Computed properties of TiW6 (Fmmm)

The starting structure is that of W (Im-3m), with 1/7 of the W replaced by Ti in one ordered arrangement.

Method
The geometry is from PBE (VASP, 450 eV cutoff) under symmetry constraints. Values from the machine-learned potential PET-OMAD-S follow a separate relaxation.

Computing times, on virtual CPUs of a shared server
Method | k-points | One run
PBE (VASP) | 15×15×15 | 4.3 min on 12 CPUs
r2SCAN (VASP) | 15×15×15 | 9 min on 8 CPUs
PET-OMAD-S | n/a | under 1 s on 1 CPU
One run is the wall time to compute the 7-atom cell from scratch, at fixed geometry with those k-points, plus any analysis of its bands, orbitals and charges, which differs between methods.

The density of states is a broadened average over interpolated bands, and can be 20% or more from the value at the Fermi level itself.

Properties
Method | Formation energy (eV/atom) | Volume per atom (Å³) | Bulk modulus (GPa) | Density of states at E_F (states/eV per atom)
PBE | −0.020 | 16.16 | n/a | 0.62
PET-OMAD-S | −0.012 | 15.70 | 257 | n/a

It has no band gap in PBE, and the states at the Fermi level are mainly W d and Ti d.

Stability
At 0 K, PET-OMAD-S finds no imaginary vibration at the zone centre.

Structure
The crystal is orthorhombic, Fmmm (No. 69), with a = 3.183 Å, b = 4.519 Å, c = 31.457 Å. Its sites are Ti 4a (0, 0, 0); W 8i (0, 0, 0.4281), 8i (0, 0, 0.1429), 8i (0, 0, 0.2857).